Relaxed structures: LiF2H

Biaxial strain was applied to LiF2H in the (11-20) plane. Positive strain is tensile. Indices refer to the conventional cell of the ordered crystal (R-3m). The atoms and the rest of the lattice relaxed, so that the only stress is the imposed one.

LiF2H (R-3m), relaxed in rSCAN (VASP):
{"group": "R-3m", "cell": {"a": 2.934, "c": 13.097}, "sites": [["F", "6c", 0, 0, 0.4133], ["H", "3b", 0, 0, 0.5], ["Li", "3a", 0, 0, 0]]}

LiF2H (R-3m), +1.5% biaxial strain in the (11-20) plane, relaxed in PBEsol (Quantum ESPRESSO):
{"group": "C2/m", "cell": {"a": 5.249, "b": 2.956, "c": 4.783, "beta": 111.46}, "sites": [["F", "4i", 0.0855, 0.5, 0.7579], ["H", "2d", 0, 0.5, 0.5], ["Li", "2a", 0, 0, 0]]}

LiF2H (R-3m), +1.5% biaxial strain in the (11-20) plane, relaxed in LDA (GPAW):
{"group": "C2/m", "cell": {"a": 5.117, "b": 2.876, "c": 4.735, "beta": 111.12}, "sites": [["F", "4i", 0.0873, 0.5, 0.7589], ["H", "2d", 0, 0.5, 0.5], ["Li", "2a", 0, 0, 0]]}

LiF2H (R-3m), +1.5% biaxial strain in the (11-20) plane, relaxed in rSCAN (VASP):
{"group": "C2/m", "cell": {"a": 5.157, "b": 2.906, "c": 4.754, "beta": 111.2}, "sites": [["F", "4i", 0.086, 0.5, 0.7574], ["H", "2d", 0, 0.5, 0.5], ["Li", "2a", 0, 0, 0]]}

LiF2H (R-3m), +3% biaxial strain in the (11-20) plane, relaxed in PBEsol (Quantum ESPRESSO):
{"group": "C2/m", "cell": {"a": 5.327, "b": 2.931, "c": 4.854, "beta": 111.46}, "sites": [["F", "4i", 0.0835, 0.5, 0.7553], ["H", "2d", 0, 0.5, 0.5], ["Li", "2a", 0, 0, 0]]}

LiF2H (R-3m), +3% biaxial strain in the (11-20) plane, relaxed in LDA (GPAW):
{"group": "C2/m", "cell": {"a": 5.193, "b": 2.847, "c": 4.805, "beta": 111.12}, "sites": [["F", "4i", 0.0865, 0.5, 0.7564], ["H", "2d", 0, 0.5, 0.5], ["Li", "2a", 0, 0, 0]]}

LiF2H (R-3m), +3% biaxial strain in the (11-20) plane, relaxed in rSCAN (VASP):
{"group": "C2/m", "cell": {"a": 5.233, "b": 2.882, "c": 4.824, "beta": 111.2}, "sites": [["F", "4i", 0.0848, 0.5, 0.7549], ["H", "2d", 0, 0.5, 0.5], ["Li", "2a", 0, 0, 0]]}

LiF2H (R-3m), +4.5% biaxial strain in the (11-20) plane, relaxed in PBEsol (Quantum ESPRESSO):
{"group": "C2/m", "cell": {"a": 5.404, "b": 2.911, "c": 4.924, "beta": 111.46}, "sites": [["F", "4i", 0.0809, 0.5, 0.7526], ["H", "2d", 0, 0.5, 0.5], ["Li", "2a", 0, 0, 0]]}

LiF2H (R-3m), +4.5% biaxial strain in the (11-20) plane, relaxed in LDA (GPAW):
{"group": "C2/m", "cell": {"a": 5.268, "b": 2.823, "c": 4.875, "beta": 111.12}, "sites": [["F", "4i", 0.0851, 0.5, 0.7539], ["H", "2d", 0, 0.5, 0.5], ["Li", "2a", 0, 0, 0]]}

LiF2H (R-3m), +4.5% biaxial strain in the (11-20) plane, relaxed in rSCAN (VASP):
{"group": "C2/m", "cell": {"a": 5.309, "b": 2.863, "c": 4.894, "beta": 111.2}, "sites": [["F", "4i", 0.0827, 0.5, 0.7523], ["H", "2d", 0, 0.5, 0.5], ["Li", "2a", 0, 0, 0]]}

LiF2H (R-3m), +4.5% biaxial strain in the (11-20) plane, other dimensions held, relaxed in PBEsol (Quantum ESPRESSO):
{"group": "C2/m", "cell": {"a": 5.404, "b": 2.986, "c": 4.924, "beta": 111.46}, "sites": [["F", "4i", 0.0817, 0.5, 0.7529], ["H", "2d", 0, 0.5, 0.5], ["Li", "2a", 0, 0, 0]]}

LiF2H (R-3m), +4.5% biaxial strain in the (11-20) plane, other dimensions held, relaxed in LDA (GPAW):
{"group": "C2/m", "cell": {"a": 5.268, "b": 2.911, "c": 4.875, "beta": 111.12}, "sites": [["F", "4i", 0.0843, 0.5, 0.7542], ["H", "2d", 0, 0.5, 0.5], ["Li", "2a", 0, 0, 0]]}

LiF2H (R-3m), +4.5% biaxial strain in the (11-20) plane, other dimensions held, relaxed in rSCAN (VASP):
{"group": "C2/m", "cell": {"a": 5.309, "b": 2.933, "c": 4.894, "beta": 111.2}, "sites": [["F", "4i", 0.0828, 0.5, 0.7525], ["H", "2d", 0, 0.5, 0.5], ["Li", "2a", 0, 0, 0]]}
